Relaxed structures: MgBi2O4

In MgBi2O4, a fraction x of the Bi atoms was replaced by As. Every composition used one cell of 7 atoms with 2 of these sites, and the atoms and the lattice relaxed.

MgBi2O4 (C2/m), relaxed in r2SCAN+D3(BJ)-ATM:
{"group": "C2/m", "cell": {"a": 10.241, "b": 3.355, "c": 6.662, "beta": 115.34}, "sites": [["Bi", "4i", 0.203, 0.5, 0.2244], ["Mg", "2d", 0, 0.5, 0.5], ["O", "4i", 0.122, 0, 0.4491], ["O", "4i", 0.1683, 0.5, 0.8069]]}

MgBiAsO4 (Cm), unstable to distortion according to a learned potential, relaxed in PBEsol:
{"group": "Cm", "cell": {"a": 10.078, "b": 3.216, "c": 6.608, "beta": 112.94}, "sites": [["As", "2a", 0.2268, 0.5, 0.2659], ["Bi", "2a", 0.29, 0, 0.7866], ["Mg", "2a", 0.0036, 0.5, 0.4812], ["O", "2a", 0.1309, 0, 0.447], ["O", "2a", 0.1525, 0.5, 0.7994], ["O", "2a", 0.3215, 0, 0.192], ["O", "2a", 0.3748, 0.5, 0.5279]]}

MgBiAsO4 (Cm), unstable to distortion according to a learned potential, relaxed in r2SCAN+D3(BJ)-ATM:
{"group": "Cm", "cell": {"a": 10.049, "b": 3.212, "c": 6.69, "beta": 114.4}, "sites": [["As", "2a", 0.2257, 0.5, 0.2627], ["Bi", "2a", 0.2923, 0, 0.7867], ["Mg", "2a", 0.0042, 0.5, 0.4819], ["O", "2a", 0.1294, 0, 0.4519], ["O", "2a", 0.1565, 0.5, 0.7998], ["O", "2a", 0.3178, 0, 0.193], ["O", "2a", 0.3741, 0.5, 0.5241]]}

MgAs2O4 (C2/m), relaxed in PBEsol (doubtful: two programs disagree under PBEsol):
{"group": "C2/m", "cell": {"a": 10.388, "b": 3.035, "c": 6.776, "beta": 111.48}, "sites": [["As", "4i", 0.2429, 0.5, 0.26], ["Mg", "2d", 0, 0.5, 0.5], ["O", "4i", 0.1294, 0, 0.4777], ["O", "4i", 0.1644, 0.5, 0.8021]]}
